Cubic Ca2AgSi from first principles

The starting structure is a calculated one from the Alexandria database (agm002187105).

Our DFT code relaxed the cell in r2SCAN, with our DFT code's soft PAW datasets, plane waves to 500 eV, Gaussian smearing of 0.1 eV. A copy was also relaxed with the hybrid HSE06 (our DFT code).

Computing times, on virtual CPUs of a shared AMD EPYC server
Method | k-points | One run
r2SCAN (our DFT code) | 10×10×10 | 23 s on 1 CPU
r2SCAN+SOC (our DFT code) | 10×10×10 | 56 s on 1 CPU
TM (VASP) | 10×10×10 | not given
HSE06 (our DFT code) | 8×8×8 | 64 s on 4 CPUs
RPA@r2SCAN (VASP) | n/a | not given
One run is the wall time to compute the 4-atom cell from scratch, at fixed geometry with those k-points, plus any analysis of its bands, orbitals and charges, which differs between methods. The RPA's time for a cell covers about twenty starts of its program, on the primitive cell and several k-meshes, which count as one run.

The plasma energy is the unscreened one, from the bands' slopes on the Fermi surface, which was sampled on a fine grid of its own, and not on the k-mesh. It is not the plasmon's energy, which is shifted by transitions between bands. Among metals that have been measured, Drude fits to optical data mostly come within 10% of such values for simple and noble metals. They are up to about 40% lower for transition metals and their compounds, and lower still for strongly correlated ones. The product ρλ of resistivity and mean free path follows from the Fermi surface alone, which was sampled on a fine grid of its own, and not on the k-mesh. It assumes one mean free path λ for all electrons, and gives neither ρ nor λ by itself. The smaller it is, the less resistivity a thin film's or wire's surfaces add. As a guide to real films it is rough: among metals that have been measured, fits to resistivity against thickness match it for some, and are larger for most, at times tenfold. HSE06 tends to make a metal's bands too wide and its moments too large, so a GGA is often nearer to measurement.

Formation energy (eV/atom): r2SCAN gives −0.387, HSE06 gives −0.331
Volume per atom (Å³): r2SCAN gives 23.67, HSE06 gives 24.03
Drude plasma energy (mean over directions), in eV: r2SCAN gives 4.12
Resistivity times mean free path, ρλ (mean over directions), in 10⁻¹⁶ Ω m²: r2SCAN gives 16.9

It has no band gap in r2SCAN. It has none in HSE06 either.

At 0 K, PBEsol in our DFT code finds an imaginary vibration in a supercell of 32 atoms, which may only come from too few k-points, though PBEsol in the program VASP finds no imaginary vibration at the zone centre. The RPA's numerical error is about 5 meV per atom in a crystal with a clear gap and 15 in one without, or at times three times that, so it doesn't resolve smaller differences. In RPA@r2SCAN (VASP), at the r2SCAN geometry, this crystal's formation energy from the elements is −0.305 eV/atom.

{"space_group": "Fm-3m (No. 225)", "abc_angstrom": [7.235, 7.235, 7.235], "angles": [90, 90, 90], "sites": [["Si", "4b", 0, 0, 0.5], ["Ca", "8c", 0.25, 0.25, 0.25], ["Ag", "4a", 0, 0, 0]]}